Relaxed structures: HfSnTe4

In HfSnTe4, one Te atom in 24 (site 4 of 4) was replaced by Se, Sb or Bi. All runs used one cell of 36 atoms, in which the atoms and the lattice relaxed.

HfSnTe4 (Cmc21), relaxed in r2SCAN+D3(BJ):
{"group": "Cmc2_1", "cell": {"a": 4.065, "b": 16.429, "c": 11.422}, "sites": [["Hf", "4a", 0, 0.15, 0], ["Sn", "4a", 0, 0.2757, 0.8116], ["Te", "4a", 0, 0.1103, 0.2618], ["Te", "4a", 0, 0.2274, 0.5691], ["Te", "4a", 0, 0.3988, 0.3183], ["Te", "4a", 0, 0.481, 0.5263]]}

HfSnTe4 (Cmc21), relaxed in rVV10:
{"group": "Cmc2_1", "cell": {"a": 4.128, "b": 16.438, "c": 11.605}, "sites": [["Hf", "4a", 0, 0.148, 0.001], ["Sn", "4a", 0, 0.2767, 0.8125], ["Te", "4a", 0, 0.107, 0.2607], ["Te", "4a", 0, 0.2272, 0.5677], ["Te", "4a", 0, 0.4002, 0.318], ["Te", "4a", 0, 0.4848, 0.5272]]}

HfSnTe4 (Cmc21), relaxed in HSE06+D3(BJ):
{"group": "Cmc2_1", "cell": {"a": 3.995, "b": 15.605, "c": 11.181}, "sites": [["Hf", "4a", 0, 0.1464, 0.0008], ["Sn", "4a", 0, 0.2775, 0.8142], ["Te", "4a", 0, 0.1039, 0.262], ["Te", "4a", 0, 0.2237, 0.5704], ["Te", "4a", 0, 0.4018, 0.3151], ["Te", "4a", 0, 0.4912, 0.5245]]}

Se substituting for Te (site 4 of 4) in HfSnTe4 (Cmc21), 1 in 24, relaxed in r2SCAN+D3(BJ):
36
Lattice="-6.0788 8.2115 -0.0149 6.0788 8.2115 -0.0149 0 0.0221 -11.4174" pbc="T T T"
Te -4.053 9.919 -9.359
Te -0.006 9.903 -9.366
Te 4.058 9.903 -9.366
Sn -0.002 4.57 -9.27
Sn -2.024 12.782 -9.285
Sn 2.026 12.755 -9.291
Te -2.048 6.438 -8.695
Te 2.026 6.445 -8.699
Te 0.022 14.649 -8.71
Te 0.006 3.754 -6.511
Te 2.026 11.918 -6.528
Te -2.033 11.966 -6.525
Se -4.053 7.627 -5.977
Te -0.038 7.918 -6.012
Te 4.09 7.918 -6.012
Hf -2.049 5.749 -5.715
Hf 2.026 5.777 -5.718
Hf 0.023 13.96 -5.73
Sn -2.028 3.682 -3.572
Sn 2.026 3.705 -3.571
Te -4.053 6.587 -3.648
Te -0.008 6.56 -3.642
Te 4.06 6.56 -3.642
Sn 0.002 11.893 -3.587
Te 0.01 1.819 -3.005
Te -2.036 10.03 -3.02
Te 2.026 10.018 -3.012
Te -2.033 4.489 -0.805
Te 2.026 4.502 -0.8
Te 0.007 12.7 -0.82
Te -4.053 8.542 -0.314
Te -0.008 8.528 -0.324
Te 4.06 8.528 -0.324
Hf 0.004 2.482 -0.01
Hf -2.03 10.694 -0.025
Hf 2.026 10.674 -0.025

Se substituting for Te (site 4 of 4) in HfSnTe4 (Cmc21), 1 in 24, relaxed in rVV10:
36
Lattice="-6.1729 8.2155 -0.025 6.1729 8.2155 -0.025 0 0.0358 -11.5961" pbc="T T T"
Te -4.115 9.921 -9.515
Te -0.007 9.901 -9.524
Te 4.123 9.901 -9.524
Sn -2.054 12.823 -9.458
Sn 2.058 12.792 -9.463
Sn -0.003 4.608 -9.433
Te -2.083 6.514 -8.821
Te 2.058 6.52 -8.827
Te 0.026 14.729 -8.846
Te 0.007 3.759 -6.608
Te 2.058 11.923 -6.632
Te -2.065 11.974 -6.633
Se -4.115 7.689 -6.076
Te -0.039 7.987 -6.121
Te 4.154 7.987 -6.121
Hf -2.082 5.788 -5.819
Hf 2.058 5.818 -5.825
Hf 0.024 14.004 -5.844
Te -4.115 6.609 -3.695
Te -0.007 6.587 -3.7
Te 4.123 6.587 -3.7
Sn 0.001 11.885 -3.67
Sn -2.058 3.669 -3.645
Sn 2.058 3.693 -3.647
Te -2.069 9.982 -3.072
Te 2.058 9.972 -3.061
Te 0.011 1.767 -3.046
Te -2.065 4.495 -0.807
Te 2.058 4.509 -0.804
Te 0.008 12.71 -0.832
Te -0.009 8.47 -0.353
Te 4.124 8.47 -0.353
Te -4.115 8.486 -0.341
Hf 2.058 10.646 -0.051
Hf -2.063 10.669 -0.052
Hf 0.005 2.453 -0.027

Se substituting for Te (site 4 of 4) in HfSnTe4 (Cmc21), 1 in 24, relaxed in HSE06+D3(BJ):
36
Lattice="-5.9762 7.8017 -0.0151 5.9762 7.8017 -0.0151 0 0.0216 -11.1743" pbc="T T T"
Sn -0.004 4.372 -9.104
Te -3.984 9.382 -9.123
Te -0.006 9.365 -9.131
Te 3.99 9.364 -9.131
Sn 1.992 12.149 -9.125
Sn -1.988 12.174 -9.119
Te -2.014 6.219 -8.512
Te 1.992 6.224 -8.521
Te 0.021 14.021 -8.527
Te 0.008 3.507 -6.389
Te -2 11.309 -6.404
Te 1.992 11.273 -6.406
Te -0.032 7.678 -5.868
Te 4.016 7.678 -5.868
Se -3.984 7.411 -5.812
Hf -2.012 5.518 -5.602
Hf 1.992 5.544 -5.607
Hf 0.02 13.32 -5.617
Sn -1.991 3.466 -3.527
Sn 1.992 3.494 -3.525
Te -3.984 6.295 -3.528
Te -0.008 6.278 -3.53
Te 3.992 6.278 -3.53
Sn -0.001 11.268 -3.542
Te -2.006 9.428 -2.96
Te 1.992 9.418 -2.951
Te 0.014 1.626 -2.945
Te -1.999 4.321 -0.805
Te 1.992 4.337 -0.799
Te 0.007 12.122 -0.82
Te -0.009 7.945 -0.296
Te 3.993 7.945 -0.296
Te -3.984 7.958 -0.283
Hf 0.006 2.304 -0.02
Hf -1.998 10.106 -0.035
Hf 1.992 10.085 -0.035

Sb substituting for Te (site 4 of 4) in HfSnTe4 (Cmc21), 1 in 24, relaxed in r2SCAN+D3(BJ):
36
Lattice="-6.0396 8.2247 -0.0212 6.0396 8.2247 -0.0212 0 0.0311 -11.4395" pbc="T T T"
Te -4.026 9.911 -9.414
Te -0.004 9.913 -9.392
Te 4.03 9.913 -9.392
Sn -0.002 4.556 -9.304
Sn -2.011 12.781 -9.326
Sn 2.013 12.776 -9.301
Te -2.025 6.454 -8.669
Te 2.013 6.455 -8.699
Te 0.012 14.678 -8.691
Te 2.013 11.922 -6.553
Te -2.013 11.973 -6.556
Te 0 3.748 -6.535
Sb -4.026 7.976 -6.068
Te -0.021 7.955 -5.999
Te 4.047 7.955 -5.999
Hf 2.013 5.763 -5.753
Hf 0.028 13.994 -5.764
Hf -2.041 5.77 -5.743
Te -4.026 6.592 -3.666
Te 0.002 6.57 -3.652
Te 4.024 6.57 -3.652
Sn -2.027 3.718 -3.57
Sn 2.013 3.679 -3.592
Sn 0.014 11.943 -3.591
Te -0.01 1.814 -3.008
Te -2.003 10.039 -3.029
Te 2.013 10.043 -3.014
Te -2.01 4.489 -0.793
Te 2.013 4.491 -0.815
Te -0.004 12.714 -0.814
Te -4.026 8.518 -0.355
Te 0 8.526 -0.328
Te 4.026 8.526 -0.328
Hf 0.005 2.459 -0.027
Hf -2.019 10.683 -0.048
Hf 2.013 10.692 -0.032

Sb substituting for Te (site 4 of 4) in HfSnTe4 (Cmc21), 1 in 24, relaxed in rVV10:
36
Lattice="-6.1344 8.2408 -0.0265 6.1344 8.2408 -0.0265 0 0.0381 -11.62" pbc="T T T"
Te -4.09 9.916 -9.571
Sn -0.003 4.589 -9.468
Te -0.003 9.92 -9.543
Te 4.093 9.92 -9.543
Sn -2.042 12.83 -9.495
Sn 2.045 12.828 -9.467
Te -2.056 6.53 -8.791
Te 2.045 6.528 -8.825
Te 0.011 14.771 -8.818
Te 2.045 11.95 -6.65
Te -2.041 11.998 -6.655
Te -0.003 3.757 -6.629
Sb -4.09 8.057 -6.179
Te -0.016 8.029 -6.103
Te 4.106 8.029 -6.103
Hf 2.045 5.805 -5.857
Hf 0.027 14.06 -5.868
Hf -2.072 5.819 -5.841
Sn 2.045 3.669 -3.664
Te -4.09 6.627 -3.727
Te 0.004 6.601 -3.706
Te 4.085 6.601 -3.706
Sn 0.012 11.951 -3.667
Sn -2.057 3.71 -3.64
Te -2.034 10.006 -3.073
Te 2.045 10.013 -3.057
Te -0.011 1.765 -3.046
Te -2.04 4.498 -0.793
Te 2.045 4.5 -0.817
Te -0.005 12.739 -0.819
Te -4.09 8.471 -0.384
Te 0.001 8.484 -0.348
Te 4.088 8.484 -0.348
Hf -2.052 10.67 -0.067
Hf 0.007 2.429 -0.04
Hf 2.045 10.684 -0.049

Sb substituting for Te (site 4 of 4) in HfSnTe4 (Cmc21), 1 in 24, relaxed in HSE06+D3(BJ):
36
Lattice="-5.9432 7.8031 -0.0244 5.9432 7.8031 -0.0244 0 0.0347 -11.1849" pbc="T T T"
Te -3.962 9.369 -9.17
Sn -1.977 12.172 -9.154
Sn -0.004 4.368 -9.13
Te -0.005 9.37 -9.149
Te 3.967 9.37 -9.149
Sn 1.981 12.165 -9.126
Te -1.992 6.237 -8.493
Te 1.981 6.236 -8.522
Te 0.011 14.04 -8.517
Te -0.005 3.501 -6.409
Te -1.976 11.305 -6.434
Te 1.981 11.26 -6.426
Sb -3.962 7.72 -5.914
Te -0.008 7.692 -5.851
Te 3.97 7.692 -5.851
Hf -2.006 5.535 -5.622
Hf 1.981 5.521 -5.635
Hf 0.025 13.338 -5.646
Sn -1.994 3.498 -3.517
Sn 1.981 3.452 -3.549
Te -3.962 6.284 -3.54
Te 0.004 6.272 -3.533
Te 3.958 6.272 -3.533
Sn 0.013 11.301 -3.542
Te -1.97 9.417 -2.971
Te 1.981 9.424 -2.954
Te -0.011 1.613 -2.947
Te -1.977 4.319 -0.789
Te 1.981 4.32 -0.818
Te -0.004 12.123 -0.814
Te -3.962 7.924 -0.333
Te 0 7.932 -0.302
Te 3.963 7.932 -0.302
Hf -1.987 10.083 -0.062
Hf 0.006 2.279 -0.038
Hf 1.981 10.092 -0.045

Bi substituting for Te (site 4 of 4) in HfSnTe4 (Cmc21), 1 in 24, relaxed in r2SCAN+D3(BJ):
36
Lattice="-6.047 8.2254 -0.019 6.047 8.2254 -0.019 0 0.0279 -11.4411" pbc="T T T"
Te -4.031 9.909 -9.418
Te -0.003 9.907 -9.388
Te 4.034 9.907 -9.388
Sn -0.002 4.551 -9.306
Sn -2.014 12.776 -9.325
Sn 2.016 12.774 -9.296
Te -2.025 6.445 -8.662
Te 2.016 6.445 -8.7
Te 0.009 14.67 -8.681
Te -2.016 11.97 -6.55
Te 0 3.745 -6.531
Te 2.016 11.928 -6.547
Bi -4.031 8.092 -6.124
Te -0.02 7.953 -5.996
Te 4.051 7.953 -5.996
Hf 2.016 5.757 -5.751
Hf 0.017 13.985 -5.759
Hf -2.032 5.76 -5.74
Te -4.031 6.587 -3.688
Te 0.005 6.564 -3.652
Te 4.026 6.564 -3.652
Sn -2.032 3.717 -3.563
Sn 2.016 3.677 -3.586
Sn 0.016 11.942 -3.582
Te -0.012 1.813 -3.006
Te -2.004 10.038 -3.025
Te 2.016 10.042 -3.007
Te -2.011 4.484 -0.787
Te 2.016 4.483 -0.809
Te -0.005 12.71 -0.806
Te -4.031 8.51 -0.354
Te 0.002 8.524 -0.322
Te 4.029 8.524 -0.322
Hf 0.003 2.453 -0.025
Hf -2.019 10.678 -0.044
Hf 2.016 10.692 -0.024

Bi substituting for Te (site 4 of 4) in HfSnTe4 (Cmc21), 1 in 24, relaxed in rVV10:
36
Lattice="-6.1423 8.2408 -0.0223 6.1423 8.2408 -0.0223 0 0.0322 -11.623" pbc="T T T"
Te -4.095 9.911 -9.576
Sn -0.002 4.581 -9.473
Te -0.003 9.912 -9.536
Te 4.098 9.912 -9.536
Sn -2.045 12.822 -9.496
Sn 2.047 12.825 -9.459
Te -2.055 6.519 -8.781
Te 2.047 6.515 -8.826
Te 0.007 14.76 -8.803
Te -0.003 3.752 -6.625
Te -2.045 11.993 -6.648
Te 2.047 11.956 -6.641
Bi -4.095 8.181 -6.243
Te -0.014 8.026 -6.099
Te 4.109 8.026 -6.099
Hf 2.047 5.797 -5.856
Hf 0.011 14.047 -5.86
Hf -2.059 5.806 -5.838
Te -4.095 6.625 -3.755
Sn 2.047 3.663 -3.659
Te 0.009 6.594 -3.704
Te 4.086 6.594 -3.704
Sn 0.014 11.949 -3.654
Sn -2.061 3.708 -3.632
Te -2.034 10.002 -3.065
Te -0.014 1.761 -3.043
Te 2.047 10.011 -3.045
Te -2.041 4.493 -0.786
Te 2.047 4.489 -0.812
Te -0.006 12.733 -0.808
Te -4.095 8.458 -0.38
Te 0.004 8.481 -0.337
Te 4.091 8.481 -0.337
Hf -2.053 10.661 -0.06
Hf 0.006 2.421 -0.038
Hf 2.047 10.683 -0.037

Bi substituting for Te (site 4 of 4) in HfSnTe4 (Cmc21), 1 in 24, relaxed in HSE06+D3(BJ):
36
Lattice="-5.9463 7.8131 -0.024 5.9463 7.8131 -0.024 0 0.0341 -11.1879" pbc="T T T"
Te -3.964 9.383 -9.185
Sn -1.98 12.183 -9.16
Sn -0.002 4.37 -9.136
Te -0.006 9.377 -9.149
Te 3.97 9.377 -9.149
Sn 1.982 12.175 -9.125
Te -1.991 6.235 -8.489
Te 1.982 6.237 -8.523
Te 0.009 14.048 -8.513
Te -0.005 3.51 -6.409
Te -1.977 11.323 -6.433
Te 1.982 11.278 -6.423
Bi -3.964 7.837 -5.963
Te -0.007 7.7 -5.848
Te 3.971 7.7 -5.848
Hf -1.997 5.532 -5.619
Hf 1.982 5.527 -5.635
Hf 0.015 13.345 -5.643
Te -3.964 6.285 -3.556
Sn -1.997 3.503 -3.513
Sn 1.982 3.46 -3.544
Te 0.004 6.278 -3.533
Te 3.96 6.278 -3.533
Sn 0.015 11.316 -3.537
Te -1.97 9.431 -2.972
Te 1.982 9.437 -2.95
Te -0.012 1.618 -2.948
Te -1.978 4.318 -0.785
Te 1.982 4.318 -0.812
Te -0.004 12.131 -0.809
Te -3.964 7.925 -0.339
Te 0.001 7.94 -0.299
Te 3.964 7.94 -0.299
Hf -1.987 10.089 -0.062
Hf 0.005 2.276 -0.038
Hf 1.982 10.102 -0.039
